Relaxed structures: PbSn2O3

In PbSn2O3, one Sn atom in 8 (site 2 of 2) was replaced by In or Bi. All runs used one cell of 24 atoms, in which the atoms and the lattice relaxed.

PbSn2O3 (P4/nmm), relaxed in rev-vdW-DF2 (VASP):
{"group": "P4/nmm", "origin": 2, "cell": {"a": 3.899, "c": 14.895}, "sites": [["O", "2a", 0.25, 0.75, 0], ["O", "4f", 0.25, 0.75, 0.3225], ["Pb", "2c", 0.25, 0.25, 0.4063], ["Sn", "2c", 0.25, 0.25, 0.0767], ["Sn", "2c", 0.25, 0.25, 0.7538]]}

In substituting for Sn (site 2 of 2) in PbSn2O3 (P4/nmm), 1 in 8, spin-polarized, relaxed in rev-vdW-DF2 (VASP):
{"group": "I4mm", "cell": {"a": 5.485, "c": 29.634}, "sites": [["In", "2a", 0, 0, 0.2082], ["O", "8c", 0.247, 0.247, 0.7489], ["O", "8c", 0.2493, 0.2493, 0.5906], ["O", "8c", 0.2499, 0.2499, 0.4109], ["Pb", "2a", 0, 0, 0.0485], ["Pb", "2a", 0, 0, 0.5482], ["Pb", "4b", 0, 0.5, 0.4532], ["Sn", "2a", 0, 0, 0.3721], ["Sn", "2a", 0, 0, 0.7113], ["Sn", "2a", 0, 0, 0.8721], ["Sn", "4b", 0, 0.5, 0.1297], ["Sn", "4b", 0, 0.5, 0.2863]]}

Bi substituting for Sn (site 2 of 2) in PbSn2O3 (P4/nmm), 1 in 8, relaxed in rev-vdW-DF2 (VASP):
{"group": "I4mm", "cell": {"a": 5.51, "c": 28.971}, "sites": [["Bi", "2a", 0, 0, 0.2082], ["O", "8c", 0.2496, 0.2496, 0.0892], ["O", "8c", 0.25, 0.25, 0.7494], ["O", "8c", 0.25, 0.25, 0.9118], ["Pb", "2a", 0, 0, 0.0444], ["Pb", "2a", 0, 0, 0.5446], ["Pb", "4b", 0, 0.5, 0.4555], ["Sn", "2a", 0, 0, 0.3729], ["Sn", "2a", 0, 0, 0.7086], ["Sn", "2a", 0, 0, 0.8728], ["Sn", "4b", 0, 0.5, 0.1274], ["Sn", "4b", 0, 0.5, 0.2906]]}
